Relaxed structures: PtPdGeSi

Films of PtPdGeSi with (100) faces were cut to different thicknesses. Each has the bulk's composition, and bare surfaces. Indices refer to the conventional cell of the ordered crystal (Pmn21). The in-plane lattice was held at the bulk's, and all atoms relaxed.

PtPdGeSi (Pmn21), relaxed in PBEsol (Quantum ESPRESSO):
{"group": "Pmn2_1", "cell": {"a": 3.563, "b": 5.7, "c": 6.047}, "sites": [["Ge", "2a", 0, 0.9365, 0.4175], ["Pd", "2a", 0, 0.2612, 0.6903], ["Pt", "2a", 0, 0.738, 0.8089], ["Si", "2a", 0, 0.4298, 0.0833]]}

The (100) surface of PtPdGeSi (Pmn21), 5.4 Å film, relaxed in PBEsol (Quantum ESPRESSO):
12
Lattice="5.7002 0 0 0 6.0466 0 0 0 16.5677" pbc="T T F"
Ge 5.302 0.398 6.503
Si 2.47 2.672 6.645
Pd 1.503 4.863 6.638
Pt 4.269 4.196 6.713
Pt 1.458 1.174 8.284
Pd 4.22 1.79 8.284
Ge 0.34 3.482 8.284
Si 3.181 5.576 8.284
Si 2.47 2.672 9.923
Pt 4.269 4.196 9.854
Pd 1.503 4.863 9.93
Ge 5.302 0.398 10.065

The (100) surface of PtPdGeSi (Pmn21), 7.1 Å film, relaxed in PBEsol (Quantum ESPRESSO):
16
Lattice="5.7002 0 0 0 6.0466 0 0 0 18.3515" pbc="T T F"
Ge 5.265 0.434 6.424
Si 2.452 2.677 6.634
Pt 4.264 4.196 6.709
Pd 1.482 4.849 6.674
Pt 1.459 1.171 8.197
Pd 4.197 1.815 8.319
Ge 0.302 3.486 8.315
Si 3.22 5.556 8.284
Ge 5.398 0.463 10.037
Pd 1.503 4.838 10.033
Si 2.48 2.533 10.068
Pt 4.241 4.195 10.154
Pt 1.436 1.173 11.643
Pd 4.219 1.826 11.677
Si 3.248 5.701 11.717
Ge 0.435 3.458 11.928
